Tetragonal K2CdSnS4 from first principles

The starting structure is a calculated one from the Alexandria database (agm002237461).

Our DFT code relaxed the cell in HSE06, with our DFT code's soft PAW datasets, plane waves to 420 eV, Gaussian smearing of 0.02 eV. A copy was also relaxed with r2SCAN (our DFT code), the machine-learned potential SevenNet-l3i5 and r2SCAN+D3(BJ) (our DFT code).

Computing times, on virtual CPUs of a shared AMD EPYC server
Method | k-points | One run
HSE06 (our DFT code) | 5×5×5 | 53 s on 4 CPUs
HSE06 (VASP) | 3×3×3 | not given
r2SCAN (our DFT code) | 5×5×5 | 46 s on 1 CPU
r2SCAN+D3(BJ) (our DFT code) | 5×5×5 | 20 s on 1 CPU
TASK (VASP) | 5×5×5 | not given
SevenNet-l3i5 | n/a | under 1 s on 1 CPU
One run is the wall time to compute the 8-atom cell from scratch, at fixed geometry with those k-points, plus any analysis of its bands, orbitals and charges, which differs between methods. Semilocal runs correct the energies, forces and stresses of HSE06 (VASP) for a coarse k-mesh, and a single run's time leaves them out.

The formation energy's elemental references include the S8 molecule.

{"space_group": "I-42m (No. 121)", "abc_angstrom": [7.871, 7.871, 6.78], "angles": [90, 90, 90], "sites": [["S", "8i", 0.3349, 0.3349, 0.2298], ["K", "4c", 0, 0.5, 0], ["Cd", "2a", 0, 0, 0], ["Sn", "2b", 0, 0, 0.5]]}

Property | Method and value
Band gap (eV) | HSE06 gives 3.30, r2SCAN gives 2.73, r2SCAN+D3(BJ) gives 2.76
Formation energy (eV/atom) | HSE06 gives −0.953, r2SCAN gives −1.052, SevenNet-l3i5 gives −0.859, r2SCAN+D3(BJ) gives −1.118
Volume per atom (Å³) | HSE06 gives 26.25, r2SCAN gives 25.73, SevenNet-l3i5 gives 26.84, r2SCAN+D3(BJ) gives 24.90
Bulk modulus (GPa) | SevenNet-l3i5 gives 20
Harmonic-mean electron mass (m_e) | r2SCAN gives 0.342, r2SCAN+D3(BJ) gives 0.350
Harmonic-mean hole mass (m_e) | r2SCAN gives 1.15, r2SCAN+D3(BJ) gives 1.12
Shear modulus (GPa) | SevenNet-l3i5 gives 9
Debye temperature from elasticity (K) | SevenNet-l3i5 gives 182

In HSE06 the gap is nearly direct; the conduction edge is mainly S s and S p.

At 0 K, PBEsol in our DFT code finds no imaginary vibration at the zone centre.